Monoclinic Be2Sn2PAs3 from first principles

The starting structure is a calculated one from the Open Quantum Materials Database.

Method
The geometry is from HSE06 (our DFT code, 420 eV cutoff) under symmetry constraints. Single-point runs followed with mBJ (VASP). Values from r2SCAN (our DFT code) and the machine-learned potential PET-OMAD-S follow a separate relaxation.

Computing times, on virtual CPUs of a shared AMD EPYC server
Method | k-points | One run
HSE06 (our DFT code) | 4×4×4 | 85 s on 2 CPUs
r2SCAN (our DFT code) | 5×5×5 | 76 s on 1 CPU
mBJ (VASP) | 5×5×5 | not given
rMS-RPBEl (VASP) | 5×5×5 | not given
DSH (VASP) | 3×3×3 | not given
PET-OMAD-S | n/a | under 1 s on 1 CPU
One run is the wall time to compute the 8-atom cell from scratch, at fixed geometry with those k-points, plus any analysis of its bands, orbitals and charges, which differs between methods. One run of DSH (VASP) leaves out the run for its permittivity. Semilocal runs correct the energies, forces and stresses of HSE06 (our DFT code) for a coarse k-mesh, and a single run's time leaves them out.

The formation energy's elemental references include orthorhombic P.

Properties
Property | HSE06 | r2SCAN | PET-OMAD-S | mBJ
Band gap (eV) | 1.36 | 0.99 | n/a | 1.26
Formation energy (eV/atom) | −0.267 | −0.266 | −0.181 | n/a
Volume per atom (Å³) | 21.47 | 21.62 | 21.28 | n/a
Bulk modulus (GPa) | n/a | n/a | 66 | n/a
Harmonic-mean electron mass (m_e) | n/a | 0.311 | n/a | 0.341
Harmonic-mean hole mass (m_e) | n/a | 0.19 | n/a | 0.23

In HSE06 the gap is indirect. PBEsol in our DFT code disagrees on the band gap, giving 0.60 eV.

Stability
At 0 K, HSE06 finds no imaginary vibration at the zone centre.

Structure
The crystal is monoclinic (C2). Its primitive cell in extended XYZ format, in Å:
8
Lattice="6.8139 -0.0034 -0.0047 4.5566 5.0661 -0.0047 -2.2415 -0.998 4.9758" pbc="T T T"
Be 0.529 0.231 1.892
Be 8.603 3.826 3.075
P 5.253 0.486 2.483
As 5.02 4.025 -0.005
As 6.42 4.334 3.451
As 1.612 2.194 1.515
Sn 5.176 2.224 4.323
Sn 4.013 1.706 0.644

Be has 3 As at 2.27 to 2.28 and 1 P at 2.19 Å; Sn has 3 As at 2.60 to 2.61 and 1 P at 2.53 Å.